Relaxed structures: HgO

In HgO, every Hg atom was replaced by Mg, Zn or Cd. Each began in the structure of HgO, and the atoms and the lattice relaxed within its symmetry.

HgO (P3121), relaxed in PBE+rVV10L (VASP):
{"group": "P3_121", "cell": {"a": 3.662, "c": 8.832}, "sites": [["Hg", "3b", 0, 0.243, "1/6"], ["O", "3a", 0, 0.5396, "2/3"]]}

HgO (P3121), relaxed in r2SCAN+rVV10 (VASP):
{"group": "P3_121", "cell": {"a": 3.574, "c": 8.727}, "sites": [["Hg", "3b", 0, 0.2528, "1/6"], ["O", "3a", 0, 0.5256, "2/3"]]}

CdO (Fm-3m), relaxed in PBE+rVV10L (VASP):
{"group": "Fm-3m", "cell": {"a": 4.759}, "sites": [["Cd", "4b", 0, 0, 0.5], ["O", "4a", 0, 0, 0]]}

CdO (P3121), held on the lattice of HgO, relaxed in r2SCAN+rVV10 (VASP):
{"group": "P3_121", "cell": {"a": 3.574, "c": 8.726}, "sites": [["Cd", "3b", 0, 0.4984, "1/6"], ["O", "3a", 0, 0.4992, "2/3"]]}
